Relaxed structures: SrMg2Zn2Ge2

In SrMg2Zn2Ge2, one Ge atom in 8 was replaced by Ga, In or Sb. All runs used one cell of 28 atoms, in which the atoms and the lattice relaxed.

SrMg2Zn2Ge2 (R-3m), relaxed in PBEsol (Quantum ESPRESSO):
{"group": "R-3m", "cell": {"a": 4.437, "c": 24.847}, "sites": [["Ge", "6c", 0, 0, 0.2531], ["Mg", "6c", 0, 0, 0.1392], ["Sr", "3a", 0, 0, 0], ["Zn", "6c", 0, 0, 0.4431]]}

Ga substituting for Ge in SrMg2Zn2Ge2 (R-3m), 1 in 8, relaxed in PBEsol (Quantum ESPRESSO):
{"group": "R3m", "cell": {"a": 8.847, "c": 25.003}, "sites": [["Ga", "3a", 0, 0, 0.2458], ["Ge", "3a", 0, 0, 0.7518], ["Ge", "9b", 0.1677, 0.3353, 0.5816], ["Ge", "9b", 0.1677, 0.3354, 0.0865], ["Mg", "3a", 0, 0, 0.3622], ["Mg", "3a", 0, 0, 0.6394], ["Mg", "9b", 0.1699, 0.3397, 0.6938], ["Mg", "9b", 0.172, 0.344, 0.9723], ["Sr", "3a", 0, 0, 0.5008], ["Sr", "9b", 0.0018, 0.5009, 0.5003], ["Zn", "3a", 0, 0, 0.0655], ["Zn", "3a", 0, 0, 0.9489], ["Zn", "9b", 0.0026, 0.5013, 0.9341], ["Zn", "9b", 0.1676, 0.3352, 0.3932]]}

In substituting for Ge in SrMg2Zn2Ge2 (R-3m), 1 in 8, relaxed in PBEsol (Quantum ESPRESSO):
{"group": "R3m", "cell": {"a": 8.88, "c": 25.135}, "sites": [["Ge", "3a", 0, 0, 0.2468], ["Ge", "9b", 0.1674, 0.3348, 0.0818], ["Ge", "9b", 0.1687, 0.3373, 0.5849], ["In", "3a", 0, 0, 0.7314], ["Mg", "3a", 0, 0, 0.1413], ["Mg", "3a", 0, 0, 0.8691], ["Mg", "9b", 0.1783, 0.3565, 0.4695], ["Mg", "9b", 0.1967, 0.3933, 0.1951], ["Sr", "3a", 0, 0, 0.0015], ["Sr", "9b", 0.0297, 0.5148, 0.998], ["Zn", "3a", 0, 0, 0.4417], ["Zn", "3a", 0, 0, 0.6117], ["Zn", "9b", 0.1696, 0.3392, 0.7648], ["Zn", "9b", 0.1738, 0.3475, 0.8794]]}

Sb substituting for Ge in SrMg2Zn2Ge2 (R-3m), 1 in 8, relaxed in PBEsol (Quantum ESPRESSO):
{"group": "R3m", "cell": {"a": 8.933, "c": 25.205}, "sites": [["Ge", "3a", 0, 0, 0.2552], ["Ge", "9b", 0.004, 0.502, 0.251], ["Ge", "9b", 0.0066, 0.5033, 0.7473], ["Mg", "3a", 0, 0, 0.1324], ["Mg", "3a", 0, 0, 0.8602], ["Mg", "9b", 0.0191, 0.5096, 0.8618], ["Mg", "9b", 0.0529, 0.5265, 0.1376], ["Sb", "3a", 0, 0, 0.7478], ["Sr", "3a", 0, 0, 0.9983], ["Sr", "9b", 0.1676, 0.3351, 0.3303], ["Zn", "3a", 0, 0, 0.4004], ["Zn", "3a", 0, 0, 0.5546], ["Zn", "9b", 0.0026, 0.5013, 0.4571], ["Zn", "9b", 0.0053, 0.5026, 0.5652]]}
